Relaxed structures: GeSiC2

Films of GeSiC2 with (11-20) faces were cut to different thicknesses. Each has the bulk's composition, and bare surfaces. The in-plane lattice was held at the bulk's, and all atoms relaxed.

GeSiC2 (R3m), relaxed in PBEsol (GPAW):
{"group": "R3m", "cell": {"a": 3.155, "c": 16.18}, "sites": [["C", "3a", 0, 0, 0.5155], ["C", "3a", 0, 0, 0.613], ["Ge", "3a", 0, 0, 0.1353], ["Si", "3a", 0, 0, 0.9862]]}

The (11-20) surface of GeSiC2 (R3m), 4.7 Å film, relaxed in PBEsol (GPAW):
12
Lattice="5.6928 0 0 -1.7489 5.1779 0 0 0 16.1554" pbc="T T F"
Ge 2.549 2.007 6.155
C 2.514 0.01 6.637
C -0.369 4.472 6.608
Si -0.874 2.707 6.849
Si 0.323 0 8.078
C 0.426 1.911 8.078
C 1.786 2.436 8.078
Ge 1.991 4.446 8.078
Si -0.874 2.707 9.306
C 2.514 0.01 9.519
C -0.369 4.472 9.547
Ge 2.549 2.007 10

The (11-20) surface of GeSiC2 (R3m), 6.3 Å film, relaxed in PBEsol (GPAW):
16
Lattice="5.6928 0 0 -1.7489 5.1779 0 0 0 17.7331" pbc="T T F"
Ge 2.536 2.046 6.3
Si -0.535 2.517 6.469
C 2.379 0.053 6.627
C -0.446 4.439 6.632
Si 0.252 0.036 8.047
Ge 1.903 4.53 8.043
C 1.705 2.539 8.127
C 0.316 1.962 8.153
C -0.558 4.551 9.58
C 0.831 5.128 9.606
Ge 2.778 1.941 9.69
Si -0.623 2.625 9.687
C 0.428 1.85 11.102
C 1.505 2.642 11.106
Si -1.409 5.106 11.264
Ge 1.662 4.635 11.433

The (11-20) surface of GeSiC2 (R3m), 7.9 Å film, relaxed in PBEsol (GPAW):
20
Lattice="5.6928 0 0 -1.7489 5.1779 0 0 0 19.3108" pbc="T T F"
Ge 2.509 2.024 6.263
Si -0.542 2.525 6.451
C 2.355 0.065 6.668
C -0.461 4.421 6.677
Ge 1.9 4.525 8.038
Si 0.258 0.046 8.076
C 0.31 1.965 8.128
C 1.718 2.541 8.086
Ge 2.772 1.939 9.655
Si -0.623 2.628 9.655
C -0.562 4.567 9.655
C 0.845 5.128 9.655
Si 0.258 0.046 11.235
C 0.31 1.965 11.183
C 1.718 2.541 11.225
Ge 1.9 4.525 11.273
C 2.355 0.065 12.643
C -0.461 4.421 12.634
Si -0.542 2.525 12.86
Ge 2.509 2.024 13.047

The (11-20) surface of GeSiC2 (R3m), 9.5 Å film, relaxed in PBEsol (GPAW):
24
Lattice="5.6928 0 0 -1.7489 5.1779 0 0 0 20.8885" pbc="T T F"
Ge 2.513 2.027 6.284
Si -0.542 2.505 6.471
C 2.339 0.06 6.655
C -0.47 4.414 6.662
Ge 1.893 4.533 8.021
Si 0.249 0.045 8.063
C 1.714 2.546 8.099
C 0.302 1.963 8.162
C -0.576 4.569 9.634
C 0.85 5.129 9.627
Ge 2.768 1.935 9.657
Si -0.623 2.634 9.681
Si 0.251 0.045 11.207
Ge 1.893 4.524 11.232
C 0.299 1.98 11.254
C 1.724 2.54 11.262
C -0.572 4.552 12.726
Si -0.626 2.633 12.826
C 0.84 5.135 12.79
Ge 2.768 1.944 12.868
C 0.405 1.825 14.227
C 1.465 2.649 14.233
Si -1.416 5.094 14.417
Ge 1.639 4.616 14.604
